Hexagonal TeSeO6 from first principles

This crystal was derived from WMoO6 (P6/mmm; itself made from WO3 by substitution) by replacing Mo by Se, then replacing W by Te.

The geometry is from LDA (VASP, 520 eV cutoff) under symmetry constraints. Values from the machine-learned potential PET-OMAD-S follow a separate relaxation.

Computing times, on virtual CPUs of a shared server
Method | k-points | One run
LDA (VASP) | 5×5×4 | 2.9 min on 2 CPUs
PET-OMAD-S | n/a | under 1 s on 1 CPU
One run is the wall time to compute the 24-atom cell from scratch, at fixed geometry with those k-points, plus any analysis of its bands, orbitals and charges, which differs between methods.

A machine-learned potential finds that this structure, once disturbed, distorts and gains at least 95 meV per atom. The density of states is a broadened average over interpolated bands, and can be 20% or more from the value at the Fermi level itself. The orbitals' densities at the program's own Fermi level add up to more than the LDA density of states. Two such values in three are over 10% too low, and some by half.

Property | Method and value
Formation energy (eV/atom) | LDA gives −0.744
Volume per atom (Å³) | LDA gives 13.27, PET-OMAD-S gives 14.08
Density of states within 0.4 eV of E_F (states/eV per atom) | LDA gives 0.25

It has no band gap in LDA, and the states at the Fermi level are mainly O p.

At 0 K, PET-OMAD-S finds it unstable, with imaginary vibration at the zone centre (down to 202i cm⁻¹).

The crystal is hexagonal (P6/mmm). Its primitive cell in fractional coordinates:
a, b, c = 7.064, 7.064, 7.37 Å; α, β, γ = 90°, 90°, 120°
O 0.1978 0.3956 0
O 0.6044 0.8022 0
O 0.8022 0.6044 0
O 0.8022 0.1978 0
O 0 0.5 0.2576
O 0.5 0 0.2576
O 0.5 0.5 0.2576
O 0.1978 0.8022 0
O 0.3956 0.1978 0
O 0.1992 0.3984 0.5
O 0.6016 0.8008 0.5
O 0.8008 0.6016 0.5
O 0.8008 0.1992 0.5
O 0 0.5 0.7424
O 0.5 0 0.7424
O 0.5 0.5 0.7424
O 0.1992 0.8008 0.5
O 0.3984 0.1992 0.5
Se 0.5 0.5 0.5
Se 0 0.5 0.5
Se 0.5 0 0.5
Te 0.5 0.5 0
Te 0 0.5 0
Te 0.5 0 0